Crystal record: Cs2MgBr2Cl2 (I4/mmm)

This crystal was modelled from Cs2MgCl4 (I4/mmm) by replacing 50% of the Cl by Br in an ordered pattern.

Structure relaxed by HSE06 in our DFT code. Also run on that structure: MS2 (GPAW). Relaxed separately: r2SCAN (our DFT code) and the machine-learned potential MACE-MPA-0+D3(BJ).

Computing times, on virtual CPUs of a shared AMD EPYC server
Method | k-points | One run
HSE06 (our DFT code) | 5×5×5 | 48 s on 2 CPUs
HSE06 (VASP) | 3×3×3 | not given
r2SCAN (our DFT code) | 5×5×5 | 32 s on 1 CPU
MS2 (GPAW) | 5×5×5 | not given
MS1 (VASP) | 5×5×5 | not given
revPBE0 (our DFT code) | 3×3×3 | 38 s on 1 CPU
HSE06+BSE (VASP) | 4×4×4 | not given
MACE-MPA-0+D3(BJ) | n/a | under 1 s on 1 CPU
One run is the wall time to compute the 7-atom cell from scratch, at fixed geometry with those k-points, plus any analysis of its bands, orbitals and charges, which differs between methods. Semilocal runs correct the energies, forces and stresses of HSE06 (VASP) and revPBE0 (our DFT code) for a coarse k-mesh, and a single run's time leaves them out. The time of a method with +BSE in its name includes its semilocal bands and screening, but not the run whose gap it borrows.

The formation energy's elemental references include the Br2 molecule.

The crystal is tetragonal (I4/mmm). Its primitive cell in POSCAR format:
Cs2MgBr2Cl2
1.0
0 -5.1906 0
-5.1906 0 0
2.5953 -2.5953 -8.899
Mg Cl Br Cs
1 2 2 2
Direct
0 0 0
0.5 0 0
0 0.5 0
0.1497 0.8503 0.7006
0.8503 0.1497 0.2994
0.3609 0.6391 0.2782
0.6391 0.3609 0.7218

Mg has 2 Br at 2.66 and 4 Cl at 2.60 Å.

Property | HSE06 | r2SCAN | MACE-MPA-0+D3(BJ) | MS2
Band gap (eV) | 5.45 | 4.99 | n/a | 4.92
Formation energy (eV/atom) | −2.003 | −2.171 | −2.102 | n/a
Volume per atom (Å³) | 34.25 | 33.74 | 33.33 | n/a
Bulk modulus (GPa) | 17 | 19 | 20 | n/a
Harmonic-mean electron mass (m_e) | n/a | 0.399 | n/a | n/a
Harmonic-mean hole mass (m_e) | n/a | 1.95 | n/a | n/a

In HSE06 the gap is indirect; the conduction edge is mainly Mg s and Cl s. LDA in the program GPAW disagrees on the volume per atom, giving 30.54 Å³. Local-orbital LDA in the program SIESTA disagrees on the volume per atom, giving 30.67 Å³. Excitons were added by the Bethe-Salpeter equation (HSE06+BSE, in VASP), on PBEsol bands moved rigidly to the gap of HSE06. The equation's k-mesh and limited bands can put its refractive index 5% off, or 10% near the absorption edge. HSE06's gap is often 1 to 3 eV too narrow in a wide-gap crystal, and about 1 eV in a thin film, which puts the excitons too low by as much, and an index up to 15% too high. In HSE06+BSE, the mean refractive index at 589 nm is 1.86.

At 0 K, PBEsol in our DFT code finds no imaginary vibration at the zone centre. Its HSE06 energy of mixing from Cs2MgCl4 and Cs2MgBr4 in the I4/mmm structure is −11 meV/atom.